Relaxed structures: InAl2As2Sb

A uniaxial stress strained InAl2As2Sb along [001]. Positive strain is tensile. Indices refer to the conventional cell of the ordered crystal (Imm2). On the tetragonal axes of the simpler crystal in which Al and In aren't told apart, [001] is of the type <001>. The atoms and the rest of the lattice relaxed, so that the only stress is the imposed one.

InAl2As2Sb (Imm2), -1% uniaxial strain along [001], relaxed in r2SCAN (VASP):
{"group": "Imm2", "cell": {"a": 4.225, "b": 4.254, "c": 17.74}, "sites": [["Al", "2b", 0, 0.5, 0.0123], ["Al", "2b", 0, 0.5, 0.6631], ["As", "2a", 0, 0, 0.2368], ["As", "2a", 0, 0, 0.5884], ["In", "2b", 0, 0.5, 0.3245], ["Sb", "2a", 0, 0, 0.9249]]}

InAl2As2Sb (Imm2), -1% uniaxial strain along [001], relaxed in PBEsol (VASP):
{"group": "Imm2", "cell": {"a": 4.227, "b": 4.253, "c": 17.651}, "sites": [["Al", "2a", 0, 0, 0.0122], ["Al", "2a", 0, 0, 0.6631], ["As", "2b", 0, 0.5, 0.2371], ["As", "2b", 0, 0.5, 0.5884], ["In", "2a", 0, 0, 0.3245], ["Sb", "2b", 0, 0.5, 0.9246]]}

InAl2As2Sb (Imm2), -2% uniaxial strain along [001], relaxed in r2SCAN (VASP):
{"group": "Imm2", "cell": {"a": 4.24, "b": 4.269, "c": 17.561}, "sites": [["Al", "2b", 0, 0.5, 0.0125], ["Al", "2b", 0, 0.5, 0.663], ["As", "2a", 0, 0, 0.2366], ["As", "2a", 0, 0, 0.5885], ["In", "2b", 0, 0.5, 0.3243], ["Sb", "2a", 0, 0, 0.925]]}

InAl2As2Sb (Imm2), -2% uniaxial strain along [001], relaxed in PBEsol (VASP):
{"group": "Imm2", "cell": {"a": 4.242, "b": 4.268, "c": 17.473}, "sites": [["Al", "2a", 0, 0, 0.0124], ["Al", "2a", 0, 0, 0.6631], ["As", "2b", 0, 0.5, 0.2369], ["As", "2b", 0, 0.5, 0.5885], ["In", "2a", 0, 0, 0.3244], ["Sb", "2b", 0, 0.5, 0.9247]]}

InAl2As2Sb (Imm2), -3% uniaxial strain along [001], relaxed in r2SCAN (VASP):
{"group": "Imm2", "cell": {"a": 4.254, "b": 4.284, "c": 17.382}, "sites": [["Al", "2b", 0, 0.5, 0.0127], ["Al", "2b", 0, 0.5, 0.663], ["As", "2a", 0, 0, 0.2364], ["As", "2a", 0, 0, 0.5886], ["In", "2b", 0, 0.5, 0.3242], ["Sb", "2a", 0, 0, 0.9251]]}

InAl2As2Sb (Imm2), -3% uniaxial strain along [001], relaxed in PBEsol (VASP):
{"group": "Imm2", "cell": {"a": 4.257, "b": 4.283, "c": 17.295}, "sites": [["Al", "2b", 0, 0.5, 0.0126], ["Al", "2b", 0, 0.5, 0.663], ["As", "2a", 0, 0, 0.2366], ["As", "2a", 0, 0, 0.5887], ["In", "2b", 0, 0.5, 0.3242], ["Sb", "2a", 0, 0, 0.9248]]}

InAl2As2Sb (Imm2), -3% uniaxial strain along [001], other dimensions held, relaxed in r2SCAN (VASP):
{"group": "Imm2", "cell": {"a": 4.212, "b": 4.24, "c": 17.382}, "sites": [["Al", "2a", 0, 0, 0.0127], ["Al", "2a", 0, 0, 0.663], ["As", "2b", 0, 0.5, 0.2364], ["As", "2b", 0, 0.5, 0.5886], ["In", "2a", 0, 0, 0.3242], ["Sb", "2b", 0, 0.5, 0.9251]]}

InAl2As2Sb (Imm2), -3% uniaxial strain along [001], other dimensions held, relaxed in PBEsol (VASP):
{"group": "Imm2", "cell": {"a": 4.214, "b": 4.236, "c": 17.295}, "sites": [["Al", "2a", 0, 0, 0.0127], ["Al", "2a", 0, 0, 0.663], ["As", "2b", 0, 0.5, 0.2366], ["As", "2b", 0, 0.5, 0.5886], ["In", "2a", 0, 0, 0.3242], ["Sb", "2b", 0, 0.5, 0.9248]]}
